Relaxed structures: CaBe2CS

In strained CaBe2CS, one S atom in 6 was replaced by P or As. All runs used one cell of 30 atoms, in which the atoms and the lattice normal to the strained plane relaxed.

CaBe2CS (P3m1), under +1.2% of biaxial strain in the (0001) plane (on the ordered crystal's own axes), relaxed in PBE (GPAW):
{"group": "P3m1", "cell": {"a": 3.473, "c": 6.327}, "sites": [["Be", "1a", 0, 0, 0.357], ["Be", "1c", "2/3", "1/3", 0.5686], ["C", "1c", "2/3", "1/3", 0.2952], ["Ca", "1b", "1/3", "2/3", 0.0597], ["S", "1a", 0, 0, 0.7196]]}

P substituting for S in CaBe2CS (P3m1), under +1.2% of biaxial strain in the (0001) plane (on the ordered crystal's own axes), 1 in 6, spin-polarized, relaxed in PBE (GPAW):
{"group": "P31m", "cell": {"a": 6.016, "c": 12.667}, "sites": [["Be", "1a", 0, 0, 0.1865], ["Be", "1a", 0, 0, 0.6774], ["Be", "2b", "1/3", "2/3", 0.1809], ["Be", "2b", "1/3", "2/3", 0.677], ["Be", "3c", 0, 0.6657, 0.7843], ["Be", "3c", 0, 0.6719, 0.2872], ["C", "3c", 0, 0.662, 0.1476], ["C", "3c", 0, 0.666, 0.6477], ["Ca", "3c", 0, 0.3306, 0.0292], ["Ca", "3c", 0, 0.3319, 0.5253], ["P", "1a", 0, 0, 0.361], ["S", "1a", 0, 0, 0.8594], ["S", "2b", "1/3", "2/3", 0.3579], ["S", "2b", "1/3", "2/3", 0.86]]}

As substituting for S in CaBe2CS (P3m1), under +1.2% of biaxial strain in the (0001) plane (on the ordered crystal's own axes), 1 in 6, relaxed in PBE (GPAW):
{"group": "P31m", "cell": {"a": 6.016, "c": 12.748}, "sites": [["As", "1a", 0, 0, 0.364], ["Be", "1a", 0, 0, 0.1843], ["Be", "1a", 0, 0, 0.6781], ["Be", "2b", "1/3", "2/3", 0.1786], ["Be", "2b", "1/3", "2/3", 0.679], ["Be", "3c", 0, 0.6629, 0.2845], ["Be", "3c", 0, 0.6663, 0.785], ["C", "3c", 0, 0.6614, 0.1461], ["C", "3c", 0, 0.6666, 0.6493], ["Ca", "3c", 0, 0.3302, 0.0283], ["Ca", "3c", 0, 0.3351, 0.5285], ["S", "1a", 0, 0, 0.8599], ["S", "2b", "1/3", "2/3", 0.3562], ["S", "2b", "1/3", "2/3", 0.8602]]}
